Relaxed structures: CdHg5Te6

In CdHg5Te6, every Hg atom was replaced by Mg or Zn. Each began in the structure of CdHg5Te6, and the atoms and the lattice relaxed within its symmetry.

CdHg5Te6 (C2), relaxed in LDA:
{"group": "C2", "cell": {"a": 7.673, "b": 4.44, "c": 20.194, "beta": 91.02}, "sites": [["Cd", "2b", 0, 0.599, 0.5], ["Hg", "2a", 0, 0.6521, 0], ["Hg", "4c", 0.1723, 0.1826, 0.8336], ["Hg", "4c", 0.1844, 0.1746, 0.3319], ["Te", "4c", 0.0093, 0.5555, 0.2495], ["Te", "4c", 0.225, 0.2319, 0.582], ["Te", "4c", 0.2286, 0.2299, 0.0831]]}

CdMg5Te6 (C2), relaxed in LDA:
{"group": "C2", "cell": {"a": 7.203, "b": 4.206, "c": 20.393, "beta": 92.63}, "sites": [["Cd", "2b", 0, 0.5359, 0.5], ["Mg", "2a", 0, 0.3218, 0], ["Mg", "4c", 0.1211, 0.8138, 0.6711], ["Mg", "4c", 0.1886, 0.8208, 0.1644], ["Te", "4c", 0.0306, 0.3265, 0.2465], ["Te", "4c", 0.1554, 0.8214, 0.9178], ["Te", "4c", 0.2382, 0.7886, 0.4085]]}
